Relaxed structures: LaCuS2

In LaCuS2, one S atom in 16 (3-fold site) was replaced by Se, Sb or Te. All runs used one cell of 32 atoms, in which the atoms and the lattice relaxed.

Se substituting for S (3-fold site) in LaCuS2 (P21/c), 1 in 16, relaxed in r2SCAN:
32
Lattice="5.6105 -0.0114 6.9341 -6.6219 7.3484 -0.0491 -6.5952 -7.3242 -0.0466" pbc="T T T"
S -7.224 5.687 -0.051
Cu -9.48 -1.171 0.266
Cu -2.85 -1.128 0.288
La -8.026 -4.033 1.321
La -8.041 3.289 1.308
Se -4.159 -2.844 1.529
S -4.094 4.531 1.512
S -9.612 0.869 1.825
S -3.026 0.874 1.872
La -5.695 -0.333 2.017
La 0.959 -0.394 2.067
Cu -4.207 -4.914 3.133
Cu -4.234 2.499 3.078
S -7.714 -1.993 3.398
S -1.111 -2.002 3.436
S -6.503 2.032 3.385
S 0.11 1.993 3.437
Cu -3.38 4.871 3.74
Cu -3.326 -2.521 3.886
La -8.56 0.397 4.762
La -1.963 0.394 4.796
S 2.027 -0.873 4.995
S -4.593 -0.85 4.972
S -3.498 -4.528 5.338
S -3.527 2.809 5.311
La 0.447 -3.282 5.488
La 0.447 4.062 5.504
Cu -4.739 1.196 6.525
Cu 1.865 1.218 6.599
S -0.379 -5.686 6.87
S -1.613 -1.645 6.878
S -0.396 1.668 6.862

Se substituting for S (3-fold site) in LaCuS2 (P21/c), 1 in 16, relaxed in PBEsol:
32
Lattice="5.5096 -0.0125 6.8378 -6.4912 7.2652 -0.0592 -6.464 -7.2403 -0.055" pbc="T T T"
Cu -9.316 -1.17 0.249
Cu -2.822 -1.137 0.283
La -7.859 -3.985 1.291
La -7.877 3.254 1.276
Se -4.118 -2.846 1.497
S -4.045 4.454 1.479
S -9.38 0.831 1.786
S -2.929 0.837 1.844
La 0.939 -0.388 2.035
La -5.582 -0.326 1.978
Cu -4.122 2.456 3.022
Cu -4.085 -4.88 3.092
S -7.566 -1.975 3.326
S -6.358 2.014 3.333
S -1.098 -1.98 3.367
S 0.128 1.975 3.395
Cu -3.333 4.827 3.682
Cu -3.286 -2.469 3.814
La -8.377 0.39 4.679
La -1.913 0.39 4.721
S -4.531 -0.81 4.887
S 1.958 -0.832 4.921
S -3.416 2.808 5.229
S -3.382 -4.449 5.262
La 0.438 -3.245 5.401
La 0.443 4.012 5.422
Cu -4.608 1.198 6.42
Cu 1.863 1.207 6.493
S -0.347 -5.625 6.777
S -1.58 -1.621 6.761
S -0.366 1.644 6.767
S -1.585 5.614 6.766

Sb substituting for S (3-fold site) in LaCuS2 (P21/c), 1 in 16, relaxed in r2SCAN:
32
Lattice="5.6448 -0.0142 7.1613 -6.6401 7.546 -0.072 -6.4845 -7.4079 -0.1678" pbc="T T T"
Cu -9.423 -1.491 -0.171
S -5.969 -5.714 -0.147
Cu -3.729 1.725 -0.012
Cu -10.381 2.121 0.103
La -7.837 -3.987 1.338
La -7.803 3.468 1.375
S -4.127 4.657 1.436
Sb -4.188 -2.965 1.504
La -5.701 -0.2 1.935
S -9.451 1.015 1.883
S -3.026 1.042 2.025
La 1.032 -0.374 2.061
Cu -4.014 -4.95 3.203
S -7.643 -1.909 3.352
S -1.058 -1.948 3.444
Cu -4.154 2.446 3.41
S 0.157 1.976 3.546
S -6.425 2.106 3.473
Cu -3.421 5.088 3.58
Cu -3.226 -2.573 3.895
La -8.492 0.477 4.82
S -4.484 -0.92 4.914
La -1.944 0.45 4.916
S 2.066 -0.989 4.973
S -3.34 -4.59 5.435
La 0.416 -3.312 5.481
S -3.456 2.936 5.513
La 0.421 4.138 5.506
Cu 2.884 -1.737 6.947
S -1.512 -1.599 6.975
S -0.349 1.762 7.015
S -1.5 5.833 7.02

Sb substituting for S (3-fold site) in LaCuS2 (P21/c), 1 in 16, relaxed in PBEsol:
32
Lattice="5.535 -0.0476 6.948 -6.4981 7.3565 -0.1155 -6.4037 -7.2711 -0.0922" pbc="T T T"
Cu -10.112 1.968 -0.025
Cu -9.315 -1.164 0.137
Cu -2.834 -1.23 0.164
La -7.774 -3.964 1.276
La -7.67 3.351 1.277
Sb -4.18 -3.007 1.491
S -4.075 4.498 1.457
S -9.224 0.809 1.717
S -2.92 0.84 1.839
La -5.617 -0.275 1.907
La 0.972 -0.383 2.012
Cu -3.935 -4.981 3.141
Cu -4.071 2.432 3.052
S -7.53 -1.966 3.303
S -6.296 2.026 3.349
S -1.075 -1.944 3.359
S 0.16 1.93 3.41
Cu -3.351 4.855 3.678
Cu -3.209 -2.564 3.859
La -8.304 0.388 4.682
La -1.937 0.406 4.758
S -4.452 -0.914 4.871
S 1.975 -0.85 4.95
S -3.353 2.892 5.214
S -3.286 -4.543 5.327
La 0.417 -3.238 5.368
La 0.462 4.001 5.39
Cu 1.916 1.176 6.621
S -0.304 -5.663 6.835
S -1.556 -1.624 6.787
S -0.315 1.631 6.791
S -1.542 5.665 6.796

Te substituting for S (3-fold site) in LaCuS2 (P21/c), 1 in 16, relaxed in r2SCAN:
32
Lattice="5.6164 -0.0315 7.0213 -6.6272 7.4292 -0.0723 -6.546 -7.3558 -0.0717" pbc="T T T"
Cu -9.461 -1.167 0.211
Cu -2.858 -1.123 0.207
La -7.931 -4.016 1.318
La -7.96 3.348 1.291
S -4.097 4.572 1.496
Te -4.244 -2.904 1.583
S -9.533 0.899 1.808
S -3.026 0.908 1.898
La -5.76 -0.216 1.97
La 0.974 -0.402 2.062
Cu -4.188 2.526 3.137
Cu -4.111 -5.025 3.225
S -7.673 -1.972 3.395
S -1.085 -2.003 3.448
S -6.479 2.091 3.397
S 0.125 1.975 3.47
Cu -3.393 4.956 3.694
Cu -3.254 -2.551 4.027
La -8.517 0.41 4.794
La -1.952 0.404 4.826
S 2.045 -0.915 5.014
S -4.567 -0.836 5.028
S -3.425 -4.565 5.41
S -3.505 2.832 5.355
La 0.457 -3.317 5.484
La 0.45 4.099 5.508
Cu -4.69 1.228 6.596
Cu 1.892 1.328 6.78
S -0.334 -5.751 6.918
S -1.588 -1.633 6.908
S -0.379 1.707 6.894
S -1.606 5.721 6.932

Te substituting for S (3-fold site) in LaCuS2 (P21/c), 1 in 16, relaxed in PBEsol:
32
Lattice="5.5105 -0.0344 6.9139 -6.4916 7.34 -0.0832 -6.4141 -7.2693 -0.0739" pbc="T T T"
Cu -9.288 -1.155 0.211
Cu -2.825 -1.117 0.231
La -7.767 -3.969 1.287
La -7.796 3.309 1.254
S -4.047 4.492 1.468
Te -4.207 -2.912 1.557
S -9.293 0.855 1.764
La -5.642 -0.216 1.936
S -2.93 0.864 1.857
La 0.954 -0.394 2.028
Cu -4.084 2.492 3.053
Cu -3.984 -4.993 3.185
S -7.525 -1.958 3.326
S -6.335 2.07 3.34
S -1.074 -1.978 3.372
S 0.147 1.959 3.419
Cu -3.344 4.893 3.66
Cu -3.211 -2.499 3.957
La -8.328 0.398 4.709
La -1.904 0.4 4.741
S 1.966 -0.861 4.949
S -4.506 -0.796 4.938
S -3.309 -4.487 5.333
S -3.395 2.836 5.257
La 0.441 -3.276 5.393
La 0.448 4.042 5.424
Cu -4.558 1.223 6.472
Cu 1.883 1.262 6.621
S -0.302 -5.688 6.819
S -1.555 -1.613 6.784
S -0.352 1.675 6.784
S -1.579 5.654 6.805
